Relaxed structures: Sn2S3Se

One point defect at a time was put into Sn2S3Se: S-on-Se antisite (site 1 of 2); S-on-Sn antisite (site 2 of 4); S interstitial. The perfect cell has 36 atoms. Its lattice was held, and the atoms relaxed.

Sn2S3Se (P3m1), relaxed in PBE+D3(BJ) (VASP):
{"group": "P3m1", "cell": {"a": 3.71, "c": 23.444}, "sites": [["S", "1a", 0, 0, 0.2508], ["S", "1a", 0, 0, 0.497], ["S", "1b", "1/3", "2/3", 0.1305], ["S", "1b", "1/3", "2/3", 0.622], ["S", "1c", "2/3", "1/3", 0.3756], ["S", "1c", "2/3", "1/3", 0.877], ["Se", "1a", 0, 0, 0.7446], ["Se", "1a", 0, 0, 0.9982], ["Sn", "1b", "1/3", "2/3", 0.3132], ["Sn", "1b", "1/3", "2/3", 0.8141], ["Sn", "1c", "2/3", "1/3", 0.0677], ["Sn", "1c", "2/3", "1/3", 0.5594]]}

A neutral S-on-Se antisite (site 1 of 2) in Sn2S3Se (P3m1), 36-atom cell, relaxed in PBE+D3(BJ) (VASP):
{"group": "P31m", "cell": {"a": 6.425, "c": 23.444}, "sites": [["S", "1a", 0, 0, 0.5031], ["S", "1a", 0, 0, 0.7497], ["S", "1a", 0, 0, 0.9959], ["S", "2b", "1/3", "2/3", 0.5031], ["S", "2b", "1/3", "2/3", 0.7497], ["S", "3c", 0, 0.3325, 0.1223], ["S", "3c", 0, 0.3333, 0.6248], ["S", "3c", 0, 0.6657, 0.8706], ["S", "3c", 0, 0.6666, 0.3781], ["Se", "1a", 0, 0, 0.2548], ["Se", "2b", "1/3", "2/3", 0.0027], ["Se", "2b", "1/3", "2/3", 0.2547], ["Sn", "3c", 0, 0.3299, 0.9332], ["Sn", "3c", 0, 0.3333, 0.4407], ["Sn", "3c", 0, 0.6667, 0.6873], ["Sn", "3c", 0, 0.6667, 0.1851]]}

A neutral S-on-Sn antisite (site 2 of 4) in Sn2S3Se (P3m1), 36-atom cell, relaxed in PBE+D3(BJ) (VASP):
{"group": "P31m", "cell": {"a": 6.425, "c": 23.444}, "sites": [["S", "1a", 0, 0, 0.1226], ["S", "1a", 0, 0, 0.6251], ["S", "1a", 0, 0, 0.9419], ["S", "2b", "1/3", "2/3", 0.1216], ["S", "2b", "1/3", "2/3", 0.6251], ["S", "3c", 0, 0.3277, 0.8712], ["S", "3c", 0, 0.3333, 0.3781], ["S", "3c", 0, 0.6666, 0.7501], ["S", "3c", 0, 0.6666, 0.5031], ["Se", "3c", 0, 0.6661, 0.2545], ["Se", "3c", 0, 0.688, 0.0006], ["Sn", "1a", 0, 0, 0.4408], ["Sn", "2b", "1/3", "2/3", 0.4407], ["Sn", "2b", "1/3", "2/3", 0.927], ["Sn", "3c", 0, 0.3333, 0.6877], ["Sn", "3c", 0, 0.3334, 0.185]]}

A neutral S interstitial in Sn2S3Se (P3m1), 36-atom cell, relaxed in PBE+D3(BJ) (VASP):
37
Lattice="0 6.4252 0 -5.5644 3.2126 0 0 0 23.4438" pbc="T T T"
Sn -1.754 1.129 1.595
Sn -3.61 4.341 1.595
Sn -5.464 7.554 1.595
S -3.596 2.209 3.059
S -5.449 5.419 3.059
S -1.739 5.421 3.061
S -5.201 3.423 5.788
S -1.507 3.4 5.77
S -3.373 6.633 5.77
Sn -3.35 2.34 7.249
Sn -5.213 5.567 7.249
Sn -1.493 5.563 7.21
S -1.509 1.273 8.703
S -3.303 4.518 8.684
S -5.216 7.694 8.703
S -4.893 3.6 11.017
S -0.94 5.883 11.717
S -1.89 2.969 11.896
S -3.938 6.517 11.896
Sn -3.796 4.234 13.188
Sn -0.216 4.071 13.426
Sn -2.147 7.415 13.426
S -0.138 1.89 14.76
S -2.131 5.195 14.837
S -3.996 8.574 14.76
Se -1.909 3.171 17.581
Se -3.773 6.399 17.581
Se -0.062 6.389 17.591
Sn -0.056 2.115 19.215
Sn -1.904 5.326 19.209
Sn -3.76 8.532 19.215
S -3.746 4.262 20.675
S -0.043 4.259 20.687
S -1.897 7.471 20.687
Se -5.473 3.265 23.408
Se -1.764 3.265 23.411
Se -3.618 6.477 23.411
